Relaxed structures: HgZn5S4Te2

In HgZn5S4Te2, every Hg atom was replaced by Mg, Cd or Pb. Each began in the structure of HgZn5S4Te2, and the atoms and the lattice relaxed within its symmetry.

HgZn5S4Te2 (Cm), relaxed in PBEsol:
{"group": "Cm", "cell": {"a": 14.875, "b": 4.019, "c": 9.563, "beta": 105.94}, "sites": [["Hg", "2a", 0.2779, 0.5, 0.5613], ["S", "2a", 0.1412, 0.5, 0.674], ["S", "2a", 0.2657, 0, 0.3949], ["S", "2a", 0.4408, 0.5, 0.7361], ["S", "2a", 0.485, 0.5, 0.3585], ["Te", "2a", 0.0977, 0.5, 0.0787], ["Te", "2a", 0.3223, 0, 0.0065], ["Zn", "2a", 0.0541, 0, 0.6092], ["Zn", "2a", 0.1099, 0, 0.2502], ["Zn", "2a", 0.214, 0.5, 0.9222], ["Zn", "2a", 0.3938, 0, 0.2924], ["Zn", "2a", 0.4475, 0, 0.8662]]}

HgZn5S4Te2 (Cm), relaxed in r2SCAN:
{"group": "Cm", "cell": {"a": 15.005, "b": 4.05, "c": 9.621, "beta": 105.95}, "sites": [["Hg", "2a", 0.2777, 0.5, 0.5619], ["S", "2a", 0.1408, 0.5, 0.6743], ["S", "2a", 0.2659, 0, 0.3946], ["S", "2a", 0.441, 0.5, 0.7362], ["S", "2a", 0.4853, 0.5, 0.3584], ["Te", "2a", 0.0976, 0.5, 0.0785], ["Te", "2a", 0.322, 0, 0.0058], ["Zn", "2a", 0.0538, 0, 0.6091], ["Zn", "2a", 0.1103, 0, 0.2498], ["Zn", "2a", 0.214, 0.5, 0.9226], ["Zn", "2a", 0.3939, 0, 0.2922], ["Zn", "2a", 0.4476, 0, 0.8666]]}

HgZn5S4Te2 (Cm), relaxed in r2SCAN+rVV10:
{"group": "Cm", "cell": {"a": 14.939, "b": 4.03, "c": 9.575, "beta": 106.02}, "sites": [["Hg", "2a", 0.2778, 0.5, 0.5628], ["S", "2a", 0.1406, 0.5, 0.6736], ["S", "2a", 0.2661, 0, 0.3949], ["S", "2a", 0.4414, 0.5, 0.7363], ["S", "2a", 0.4849, 0.5, 0.3579], ["Te", "2a", 0.0979, 0.5, 0.079], ["Te", "2a", 0.322, 0, 0.0054], ["Zn", "2a", 0.0538, 0, 0.6086], ["Zn", "2a", 0.1103, 0, 0.2507], ["Zn", "2a", 0.2137, 0.5, 0.9224], ["Zn", "2a", 0.3936, 0, 0.292], ["Zn", "2a", 0.4477, 0, 0.8665]]}

MgZn5S4Te2 (Cm), relaxed in PBEsol:
{"group": "Cm", "cell": {"a": 14.799, "b": 4.002, "c": 9.482, "beta": 105.88}, "sites": [["Mg", "2a", 0.2792, 0.5, 0.5582], ["S", "2a", 0.1445, 0.5, 0.6687], ["S", "2a", 0.2663, 0, 0.4064], ["S", "2a", 0.4373, 0.5, 0.7305], ["S", "2a", 0.484, 0.5, 0.3582], ["Te", "2a", 0.0976, 0.5, 0.0781], ["Te", "2a", 0.322, 0, 0.0081], ["Zn", "2a", 0.0552, 0, 0.6102], ["Zn", "2a", 0.1111, 0, 0.2522], ["Zn", "2a", 0.2138, 0.5, 0.9194], ["Zn", "2a", 0.3922, 0, 0.2958], ["Zn", "2a", 0.4467, 0, 0.8644]]}

MgZn5S4Te2 (Cm), relaxed in r2SCAN+rVV10:
{"group": "Cm", "cell": {"a": 14.837, "b": 4.012, "c": 9.496, "beta": 105.92}, "sites": [["Mg", "2a", 0.2793, 0.5, 0.558], ["S", "2a", 0.1451, 0.5, 0.668], ["S", "2a", 0.2664, 0, 0.4077], ["S", "2a", 0.4369, 0.5, 0.7297], ["S", "2a", 0.4838, 0.5, 0.3582], ["Te", "2a", 0.0978, 0.5, 0.0781], ["Te", "2a", 0.322, 0, 0.0079], ["Zn", "2a", 0.0554, 0, 0.6103], ["Zn", "2a", 0.111, 0, 0.2523], ["Zn", "2a", 0.2138, 0.5, 0.9194], ["Zn", "2a", 0.3919, 0, 0.296], ["Zn", "2a", 0.4468, 0, 0.8644]]}

CdZn5S4Te2 (Cm), relaxed in HSE06:
{"group": "Cm", "cell": {"a": 15.042, "b": 4.067, "c": 9.663, "beta": 105.75}, "sites": [["Cd", "2a", 0.2785, 0.5, 0.5589], ["S", "2a", 0.1427, 0.5, 0.6732], ["S", "2a", 0.2656, 0, 0.3981], ["S", "2a", 0.4391, 0.5, 0.7343], ["S", "2a", 0.485, 0.5, 0.3591], ["Te", "2a", 0.0973, 0.5, 0.0779], ["Te", "2a", 0.322, 0, 0.0074], ["Zn", "2a", 0.0544, 0, 0.6102], ["Zn", "2a", 0.1103, 0, 0.2492], ["Zn", "2a", 0.2143, 0.5, 0.9219], ["Zn", "2a", 0.3934, 0, 0.2933], ["Zn", "2a", 0.4473, 0, 0.8665]]}

CdZn5S4Te2 (Cm), relaxed in PBEsol:
{"group": "Cm", "cell": {"a": 14.861, "b": 4.014, "c": 9.546, "beta": 105.88}, "sites": [["Cd", "2a", 0.2785, 0.5, 0.5598], ["S", "2a", 0.1422, 0.5, 0.6727], ["S", "2a", 0.2658, 0, 0.3975], ["S", "2a", 0.4399, 0.5, 0.7349], ["S", "2a", 0.4847, 0.5, 0.3587], ["Te", "2a", 0.0976, 0.5, 0.0785], ["Te", "2a", 0.3221, 0, 0.007], ["Zn", "2a", 0.0544, 0, 0.6098], ["Zn", "2a", 0.1101, 0, 0.2505], ["Zn", "2a", 0.2138, 0.5, 0.9214], ["Zn", "2a", 0.3934, 0, 0.2931], ["Zn", "2a", 0.4474, 0, 0.8661]]}

CdZn5S4Te2 (Cm), relaxed in r2SCAN+rVV10:
{"group": "Cm", "cell": {"a": 14.924, "b": 4.028, "c": 9.559, "beta": 105.94}, "sites": [["Cd", "2a", 0.2787, 0.5, 0.5606], ["S", "2a", 0.1417, 0.5, 0.6723], ["S", "2a", 0.266, 0, 0.3974], ["S", "2a", 0.4405, 0.5, 0.7353], ["S", "2a", 0.4845, 0.5, 0.3583], ["Te", "2a", 0.0977, 0.5, 0.0789], ["Te", "2a", 0.3218, 0, 0.0059], ["Zn", "2a", 0.0543, 0, 0.6096], ["Zn", "2a", 0.1102, 0, 0.2508], ["Zn", "2a", 0.2135, 0.5, 0.9216], ["Zn", "2a", 0.3932, 0, 0.2927], ["Zn", "2a", 0.4477, 0, 0.8665]]}

PbZn5S4Te2 (Cm), relaxed in PBEsol:
{"group": "Cm", "cell": {"a": 15.165, "b": 4.04, "c": 9.909, "beta": 109.64}, "sites": [["Pb", "2a", 0.2437, 0, 0.4637], ["S", "2a", 0.0694, 0, 0.2667], ["S", "2a", 0.2151, 0.5, 0.6286], ["S", "2a", 0.3765, 0, 0.299], ["S", "2a", 0.4968, 0.5, 0.6337], ["Te", "2a", 0.1755, 0.5, 0.9931], ["Te", "2a", 0.4045, 0, 0.9213], ["Zn", "2a", 0.0599, 0.5, 0.1384], ["Zn", "2a", 0.0863, 0.5, 0.7143], ["Zn", "2a", 0.2875, 0, 0.0613], ["Zn", "2a", 0.3813, 0.5, 0.7527], ["Zn", "2a", 0.4536, 0.5, 0.3772]]}

PbZn5S4Te2 (Cm), relaxed in r2SCAN:
{"group": "Cm", "cell": {"a": 15.316, "b": 4.071, "c": 9.979, "beta": 109.67}, "sites": [["Pb", "2a", 0.2419, 0, 0.4621], ["S", "2a", 0.0688, 0, 0.2657], ["S", "2a", 0.2153, 0.5, 0.6276], ["S", "2a", 0.3773, 0, 0.2997], ["S", "2a", 0.4972, 0.5, 0.6345], ["Te", "2a", 0.1761, 0.5, 0.9939], ["Te", "2a", 0.4037, 0, 0.9213], ["Zn", "2a", 0.0593, 0.5, 0.1368], ["Zn", "2a", 0.0872, 0.5, 0.7144], ["Zn", "2a", 0.2877, 0, 0.063], ["Zn", "2a", 0.3817, 0.5, 0.7539], ["Zn", "2a", 0.4537, 0.5, 0.3771]]}

PbZn5S4Te2 (Cm), relaxed in r2SCAN+rVV10:
{"group": "Cm", "cell": {"a": 15.169, "b": 4.051, "c": 9.97, "beta": 110.14}, "sites": [["Pb", "2a", 0.2465, 0, 0.4669], ["S", "2a", 0.0719, 0, 0.2684], ["S", "2a", 0.2125, 0.5, 0.6262], ["S", "2a", 0.3774, 0, 0.2978], ["S", "2a", 0.4945, 0.5, 0.6331], ["Te", "2a", 0.1752, 0.5, 0.9925], ["Te", "2a", 0.4041, 0, 0.9216], ["Zn", "2a", 0.0612, 0.5, 0.1394], ["Zn", "2a", 0.0848, 0.5, 0.7135], ["Zn", "2a", 0.2874, 0, 0.0605], ["Zn", "2a", 0.3799, 0.5, 0.7538], ["Zn", "2a", 0.4546, 0.5, 0.3764]]}

PbZn5S4Te2 (Cm), held on the lattice of HgZn5S4Te2, relaxed in HSE06:
{"group": "Cm", "cell": {"a": 15.053, "b": 4.07, "c": 9.675, "beta": 105.81}, "sites": [["Pb", "2a", 0.2695, 0.5, 0.5538], ["S", "2a", 0.1237, 0.5, 0.6934], ["S", "2a", 0.2754, 0, 0.3702], ["S", "2a", 0.4398, 0.5, 0.7438], ["S", "2a", 0.4935, 0.5, 0.3616], ["Te", "2a", 0.0953, 0.5, 0.0813], ["Te", "2a", 0.3213, 0, 0.0032], ["Zn", "2a", 0.0491, 0, 0.6158], ["Zn", "2a", 0.1153, 0, 0.2478], ["Zn", "2a", 0.2126, 0.5, 0.93], ["Zn", "2a", 0.4067, 0, 0.2815], ["Zn", "2a", 0.448, 0, 0.8676]]}

PbZn5S4Te2 (Cm), held on the lattice of HgZn5S4Te2, relaxed in PBEsol:
{"group": "Cm", "cell": {"a": 14.875, "b": 4.019, "c": 9.563, "beta": 105.94}, "sites": [["Pb", "2a", 0.2636, 0.5, 0.5497], ["S", "2a", 0.1216, 0.5, 0.6989], ["S", "2a", 0.2786, 0, 0.368], ["S", "2a", 0.4357, 0.5, 0.7392], ["S", "2a", 0.4967, 0.5, 0.3632], ["Te", "2a", 0.0939, 0.5, 0.0804], ["Te", "2a", 0.3225, 0, 0.0049], ["Zn", "2a", 0.0484, 0, 0.6168], ["Zn", "2a", 0.1182, 0, 0.2491], ["Zn", "2a", 0.2135, 0.5, 0.9339], ["Zn", "2a", 0.4109, 0, 0.2823], ["Zn", "2a", 0.4463, 0, 0.8635]]}

PbZn5S4Te2 (Cm), held on the lattice of HgZn5S4Te2, relaxed in r2SCAN:
{"group": "Cm", "cell": {"a": 15.006, "b": 4.05, "c": 9.621, "beta": 105.95}, "sites": [["Pb", "2a", 0.2678, 0.5, 0.5535], ["S", "2a", 0.1224, 0.5, 0.6947], ["S", "2a", 0.277, 0, 0.3692], ["S", "2a", 0.4394, 0.5, 0.7433], ["S", "2a", 0.4946, 0.5, 0.3618], ["Te", "2a", 0.095, 0.5, 0.0814], ["Te", "2a", 0.3211, 0, 0.0025], ["Zn", "2a", 0.0486, 0, 0.6159], ["Zn", "2a", 0.1166, 0, 0.2488], ["Zn", "2a", 0.2123, 0.5, 0.9307], ["Zn", "2a", 0.4079, 0, 0.2814], ["Zn", "2a", 0.4473, 0, 0.8668]]}

PbZn5S4Te2 (Cm), held on the lattice of HgZn5S4Te2, relaxed in r2SCAN+rVV10:
{"group": "Cm", "cell": {"a": 14.938, "b": 4.03, "c": 9.575, "beta": 106.02}, "sites": [["Pb", "2a", 0.261, 0.5, 0.5474], ["S", "2a", 0.1205, 0.5, 0.701], ["S", "2a", 0.2807, 0, 0.369], ["S", "2a", 0.4327, 0.5, 0.7362], ["S", "2a", 0.4985, 0.5, 0.3639], ["Te", "2a", 0.0939, 0.5, 0.0802], ["Te", "2a", 0.3228, 0, 0.0048], ["Zn", "2a", 0.0477, 0, 0.6182], ["Zn", "2a", 0.1199, 0, 0.249], ["Zn", "2a", 0.214, 0.5, 0.9351], ["Zn", "2a", 0.4125, 0, 0.2828], ["Zn", "2a", 0.4459, 0, 0.8624]]}
